Relaxed structures: YCu3O4

One point defect at a time was put into YCu3O4: O interstitial; C interstitial. The perfect cell has 32 atoms. Its lattice was held, and the atoms relaxed.

A neutral O interstitial in YCu3O4 (Pm-3n), 32-atom cell, relaxed in r2SCAN:
{"group": "Fmmm", "cell": {"a": 11.181, "b": 11.181, "c": 11.181}, "sites": [["Cu", "8h", 0, 0.1189, 0.5], ["Cu", "8h", 0, 0.1606, 0], ["Cu", "16l", 0.1305, 0.25, 0.25], ["Cu", "16n", 0.2445, 0, 0.3733], ["O", "4a", 0, 0, 0], ["O", "32p", 0.1216, 0.1242, 0.3753], ["O", "32p", 0.1352, 0.1323, 0.1304], ["Y", "8e", 0.25, 0.25, 0], ["Y", "8i", 0, 0, 0.2179]]}

A neutral O interstitial in YCu3O4 (Pm-3n), 32-atom cell, relaxed in PBEsol:
{"group": "Fmmm", "cell": {"a": 11.126, "b": 11.126, "c": 11.126}, "sites": [["Cu", "8h", 0, 0.1182, 0.5], ["Cu", "8h", 0, 0.1619, 0], ["Cu", "16l", 0.1308, 0.25, 0.25], ["Cu", "16n", 0.245, 0, 0.3732], ["O", "4a", 0, 0, 0], ["O", "32p", 0.1218, 0.1239, 0.3749], ["O", "32p", 0.1347, 0.1324, 0.1298], ["Y", "8e", 0.25, 0.25, 0], ["Y", "8i", 0, 0, 0.2178]]}

A neutral C interstitial in YCu3O4 (Pm-3n), 32-atom cell, relaxed in r2SCAN:
33
Lattice="5.5906 5.5906 0 0 -5.5906 -5.5906 -5.5906 5.5906 0" pbc="T T T"
Cu 2.829 -1.425 -5.582
Cu 2.782 1.382 -5.539
Y -0.086 0.019 -5.423
O -4.347 1.452 -4.564
Cu -0.031 -2.754 -4.348
O -1.436 -1.466 -4.208
O 1.458 -1.38 -4.228
O 4.198 1.307 -4.215
O -1.477 1.398 -4.2
O -1.243 4.182 -4.182
O 1.419 1.385 -4.108
Cu 0.039 2.736 -4.122
O 1.44 4.219 -3.907
Cu -1.926 -0.012 -2.795
Cu 1.482 -0.032 -2.795
Y 3.006 2.586 -2.795
Y -2.59 2.974 -2.795
C 1.75 4.87 -2.795
Cu -1.276 5.553 -2.795
Cu 1.046 6.672 -2.795
O 1.44 4.219 -1.684
O 1.419 1.385 -1.483
Cu 0.039 2.736 -1.468
O -1.477 1.398 -1.39
O 4.154 4.125 -1.383
O -4.132 4.21 -1.362
O -1.243 4.182 -1.408
O -1.392 6.898 -1.375
Cu -0.031 8.427 -1.242
O 1.244 7.043 -1.026
Y -0.086 0.019 -0.167
Cu -2.809 6.973 -0.052
Cu -2.762 4.166 -0.009

A neutral C interstitial in YCu3O4 (Pm-3n), 32-atom cell, relaxed in PBEsol:
33
Lattice="5.5629 5.5629 0 0 -5.5629 -5.5629 -5.5629 5.5629 0" pbc="T T T"
Cu 2.812 -1.42 -5.555
Cu 2.776 1.379 -5.513
Y -0.085 0.018 -5.391
O -4.325 1.445 -4.548
Cu -0.032 -2.737 -4.32
O -1.437 -1.454 -4.184
O 1.45 -1.38 -4.206
O 4.187 1.306 -4.198
O -1.463 1.391 -4.173
O -1.241 4.165 -4.168
O 1.416 1.374 -4.088
Cu 0.039 2.722 -4.103
O 1.427 4.194 -3.898
Cu -1.943 -0.004 -2.781
Cu 1.495 -0.036 -2.781
Y 2.992 2.573 -2.781
Y -2.576 2.959 -2.781
C 1.737 4.841 -2.781
Cu -1.278 5.527 -2.781
Cu 1.041 6.633 -2.781
O 1.427 4.194 -1.665
O 1.416 1.374 -1.475
Cu 0.039 2.722 -1.46
O -1.463 1.391 -1.39
O 4.126 4.109 -1.379
O -4.113 4.183 -1.357
O -1.241 4.165 -1.395
O -1.376 6.869 -1.365
Cu -0.032 8.388 -1.243
O 1.238 7.008 -1.015
Y -0.085 0.018 -0.172
Cu -2.787 6.942 -0.05
Cu -2.751 4.143 -0.007
